Crystal record: Ni3CuSnP10 (R3m)

The starting structure is that of Cu4SnP10 (R3m), with the Cu on one of its sites replaced by Ni.

Method
VASP relaxed the atoms and the lattice in PBE, with PBE PAW potentials (P, Ni_pv, Cu, Sn_d), a 520 eV cutoff, Gaussian smearing of 0.1 eV and 5×5×5 k-points along the computed cell's own vectors. The spins are collinear and spin–orbit coupling is left out, so no moment has an orbital part. An atom's moment is the part within a sphere round it, so the atoms' moments needn't add up to the cell's.

Computing times, on virtual CPUs of a shared server
Method | k-points | Work | Runs | Total CPU time
PBE (VASP) | 5×5×5 | 1 cell of 15 atoms, relaxed | 4 | 59 min
A total includes any relaxation, mostly from another method's geometry, and further runs for band edges, spin states, other properties or references, whose cells and meshes can differ.

The PBE formation energy is against the pure elements, each relaxed by the same method, and has no fitted corrections. In a test on known compounds, such values lay typically 0.05 eV per atom from measured enthalpies, and over 0.18 in one case of ten. It doesn't show whether the crystal is stable against other compounds.

Results
Net spin moment of the 15-atom cell: PBE gives 0.00 μB
Formation energy: PBE gives −0.160 eV/atom
Volume: PBE gives 16.92 Å³ per atom

In PBE the state given has no atom with a moment of 0.1 μB or more, and no gap or one of under 0.1 eV. Its spins started with sizes of 1.5 μB on Ni. The crystal was first relaxed from a start with parallel spins, and one other pattern of signs was then tried at that geometry. That ended with much the same moments as the first. An order that wasn't tried may lie lower. The relaxation kept the symmetry of the atoms and their starting spins. Any distortions of under 0.02 Å were then averaged out.

Structure
The crystal is trigonal (R3m). Its 15-atom cell in fractional coordinates:
a, b, c = 7.162, 7.162, 7.162 Å; α, β, γ = 59°, 59°, 59°
P 0.0102 0.0102 0.4912
P 0.0102 0.4912 0.0102
P 0.8759 0.8759 0.8759
P 0.8774 0.8774 0.3815
P 0.9863 0.5 0.5
P 0.4912 0.0102 0.0102
P 0.8774 0.3815 0.8774
P 0.3815 0.8774 0.8774
P 0.5 0.9863 0.5
P 0.5 0.5 0.9863
Ni 0.8209 0.3951 0.3951
Ni 0.3951 0.3951 0.8209
Ni 0.3951 0.8209 0.3951
Cu 0.0005 0.0005 0.0005
Sn 0.423 0.423 0.423

Spin moments in μB, in the same order of atoms:
PBE: 0.00 0.00 0.00 0.00 0.00 0.00 0.00 0.00 0.00 0.00 0.00 0.00 0.00 0.00 0.00